Relaxed structures: Sn2GeSi

In Sn2GeSi, every Sn atom was replaced by Al, Pd or Pt. Each began in the structure of Sn2GeSi, and the atoms and the lattice relaxed within its symmetry.

Sn2GeSi (Cm), relaxed in WC (GPAW):
{"group": "Cm", "cell": {"a": 6.009, "b": 5.506, "c": 6.007, "beta": 117.68}, "sites": [["Ge", "2a", 0.0674, 0, 0.5107], ["Si", "2a", 0.4828, 0, 0.9142], ["Sn", "2a", 0.0005, 0.5, 0.3825], ["Sn", "2a", 0.4493, 0.5, 0.9427]]}

Sn2GeSi (Cm), relaxed in mBEEF (VASP):
{"group": "Cm", "cell": {"a": 6.045, "b": 5.537, "c": 6.002, "beta": 119.31}, "sites": [["Ge", "2a", 0.0453, 0, 0.5007], ["Si", "2a", 0.4785, 0, 0.902], ["Sn", "2a", 0.0148, 0.5, 0.3861], ["Sn", "2a", 0.4615, 0.5, 0.9611]]}

Sn2GeSi (Cm), relaxed in LDA (SIESTA):
{"group": "Cm", "cell": {"a": 5.997, "b": 5.507, "c": 6.003, "beta": 117.89}, "sites": [["Ge", "2a", 0.066, 0, 0.5092], ["Si", "2a", 0.4818, 0, 0.9135], ["Sn", "2a", 0.0019, 0.5, 0.3831], ["Sn", "2a", 0.4503, 0.5, 0.9442]]}

Al2GeSi (Cm), relaxed in WC (GPAW):
{"group": "Cm", "cell": {"a": 5.414, "b": 5.187, "c": 5.46, "beta": 114.94}, "sites": [["Al", "2a", 0.0194, 0, 0.038], ["Al", "2a", 0.4884, 0, 0.5962], ["Ge", "2a", 0.4619, 0.5, 0.5203], ["Si", "2a", 0.0303, 0.5, 0.0955]]}

Al2GeSi (Cm), relaxed in LDA (SIESTA):
{"group": "Cm", "cell": {"a": 5.374, "b": 5.16, "c": 5.427, "beta": 115.17}, "sites": [["Al", "2a", 0.0187, 0, 0.0392], ["Al", "2a", 0.4879, 0, 0.5939], ["Ge", "2a", 0.463, 0.5, 0.523], ["Si", "2a", 0.0304, 0.5, 0.0939]]}

Pd2GeSi (P4mm), relaxed in PBEsol (our DFT code):
{"group": "P4mm", "cell": {"a": 3.409, "c": 5.052}, "sites": [["Ge", "1b", 0.5, 0.5, 0.4717], ["Pd", "1a", 0, 0, 0.6532], ["Pd", "1b", 0.5, 0.5, 0.9779], ["Si", "1a", 0, 0, 0.1472]]}

Pd2GeSi (P4mm), relaxed in WC (GPAW):
{"group": "P4mm", "cell": {"a": 3.423, "c": 5.067}, "sites": [["Ge", "1b", 0.5, 0.5, 0.4726], ["Pd", "1a", 0, 0, 0.6525], ["Pd", "1b", 0.5, 0.5, 0.9786], ["Si", "1a", 0, 0, 0.1464]]}

Pd2GeSi (started in P4mm), relaxed in mBEEF (VASP):
{"group": "Cm", "cell": {"a": 4.836, "b": 4.836, "c": 5.003, "beta": 90.03}, "sites": [["Ge", "2a", 0.0012, 0, 0.4721], ["Pd", "2a", 0.0001, 0.5, 0.6504], ["Pd", "2a", 0.4993, 0.5, 0.9805], ["Si", "2a", 0.4994, 0, 0.147]]}

Pd2GeSi (started in P4mm), relaxed in LDA (SIESTA):
{"group": "Cm", "cell": {"a": 4.783, "b": 4.783, "c": 5.071, "beta": 90.01}, "sites": [["Ge", "2a", 0, 0, 0.4718], ["Pd", "2a", 0.0001, 0, 0.9779], ["Pd", "2a", 0.5, 0, 0.6542], ["Si", "2a", 0.4999, 0, 0.1461]]}

Pt2GeSi (Cm), relaxed in PBEsol (our DFT code):
{"group": "Cm", "cell": {"a": 6.768, "b": 4.01, "c": 5.382, "beta": 114.22}, "sites": [["Ge", "2a", 0.3645, 0.5, 0.5156], ["Pt", "2a", 0.026, 0, 0.0206], ["Pt", "2a", 0.4731, 0, 0.3527], ["Si", "2a", 0.1364, 0.5, 0.8612]]}

Pt2GeSi (Cm), relaxed in WC (GPAW):
{"group": "Cm", "cell": {"a": 6.806, "b": 4.007, "c": 5.412, "beta": 114.41}, "sites": [["Ge", "2a", 0.3633, 0.5, 0.5154], ["Pt", "2a", 0.0264, 0, 0.0208], ["Pt", "2a", 0.4728, 0, 0.3525], ["Si", "2a", 0.1375, 0.5, 0.8614]]}

Pt2GeSi (Cm), relaxed in mBEEF (VASP):
{"group": "Cm", "cell": {"a": 6.947, "b": 3.866, "c": 5.42, "beta": 116.09}, "sites": [["Ge", "2a", 0.1492, 0, 0.4864], ["Pt", "2a", 0.0303, 0.5, 0.647], ["Pt", "2a", 0.4691, 0.5, 0.9786], ["Si", "2a", 0.3514, 0, 0.138]]}

Pt2GeSi (Cm), relaxed in LDA (SIESTA) (doubtful: it relaxed to a cell whose proportions differ from the given one's by over 8%):
{"group": "Cm", "cell": {"a": 6.455, "b": 4.211, "c": 5.149, "beta": 110.56}, "sites": [["Ge", "2a", 0.123, 0, 0.4909], ["Pt", "2a", 0.0267, 0.5, 0.6504], ["Pt", "2a", 0.4746, 0.5, 0.9765], ["Si", "2a", 0.3757, 0, 0.1322]]}

Pt2GeSi (Cm), held on the lattice of Sn2GeSi, relaxed in PBEsol (our DFT code):
{"group": "Cm", "cell": {"a": 5.996, "b": 5.502, "c": 5.992, "beta": 117.47}, "sites": [["Ge", "2a", 0.0344, 0, 0.4078], ["Pt", "2a", 0.1265, 0.5, 0.4212], ["Pt", "2a", 0.3522, 0.5, 0.9366], ["Si", "2a", 0.4869, 0, 0.9844]]}

Pt2GeSi (Cm), held on the lattice of Sn2GeSi, relaxed in WC (GPAW):
{"group": "Cm", "cell": {"a": 6.007, "b": 5.505, "c": 6.007, "beta": 117.67}, "sites": [["Ge", "2a", 0.0366, 0, 0.4108], ["Pt", "2a", 0.1268, 0.5, 0.4203], ["Pt", "2a", 0.3527, 0.5, 0.9376], ["Si", "2a", 0.4839, 0, 0.9813]]}

Pt2GeSi (Cm), held on the lattice of Sn2GeSi, relaxed in LDA (SIESTA):
{"group": "Cm", "cell": {"a": 5.996, "b": 5.506, "c": 6.001, "beta": 117.84}, "sites": [["Ge", "2a", 0.0378, 0, 0.415], ["Pt", "2a", 0.1233, 0.5, 0.4175], ["Pt", "2a", 0.3534, 0.5, 0.9375], ["Si", "2a", 0.4855, 0, 0.98]]}
